Relaxed structures: InP

Biaxial strain was applied to InP in the (001) plane. Positive strain is tensile. The atoms and the rest of the lattice relaxed, so that the only stress is the imposed one.

InP (F-43m), -1% biaxial strain in the (001) plane, relaxed in PBE (VASP):
{"group": "I-4m2", "cell": {"a": 4.171, "c": 6.021}, "sites": [["In", "2a", 0, 0, 0], ["P", "2d", 0, 0.5, 0.75]]}

InP (F-43m), +1% biaxial strain in the (001) plane, relaxed in PBE (VASP):
{"group": "I-4m2", "cell": {"a": 4.256, "c": 5.896}, "sites": [["In", "2a", 0, 0, 0], ["P", "2d", 0, 0.5, 0.75]]}

InP (F-43m), +2% biaxial strain in the (001) plane, relaxed in PBE (VASP):
{"group": "I-4m2", "cell": {"a": 4.298, "c": 5.832}, "sites": [["In", "2a", 0, 0, 0], ["P", "2d", 0, 0.5, 0.75]]}

InP (F-43m), +2% biaxial strain in the (001) plane, other dimensions held, relaxed in PBE (VASP):
{"group": "I-4m2", "cell": {"a": 4.298, "c": 5.959}, "sites": [["In", "2a", 0, 0, 0], ["P", "2d", 0, 0.5, 0.75]]}
